Relaxed structures: AmI2

In AmI2, every I atom was replaced by Cl or Br. Each began in the structure of AmI2, and the atoms and the lattice relaxed within its symmetry.

AmCl2 (P21/c), spin-polarized, relaxed in r2SCAN:
{"group": "P2_1/c", "cell": {"a": 6.832, "b": 7.257, "c": 6.939, "beta": 98.34}, "sites": [["Am", "4e", 0.2167, 0.0474, 0.7979], ["Cl", "4e", 0.0664, 0.7345, 0.0086], ["Cl", "4e", 0.3998, 0.1109, 0.2065]]}

AmBr2 (P21/c), spin-polarized, relaxed in r2SCAN:
{"group": "P2_1/c", "cell": {"a": 7.155, "b": 7.653, "c": 7.341, "beta": 98.66}, "sites": [["Am", "4e", 0.2141, 0.0509, 0.8025], ["Br", "4e", 0.0718, 0.732, 0.0077], ["Br", "4e", 0.4028, 0.112, 0.2082]]}
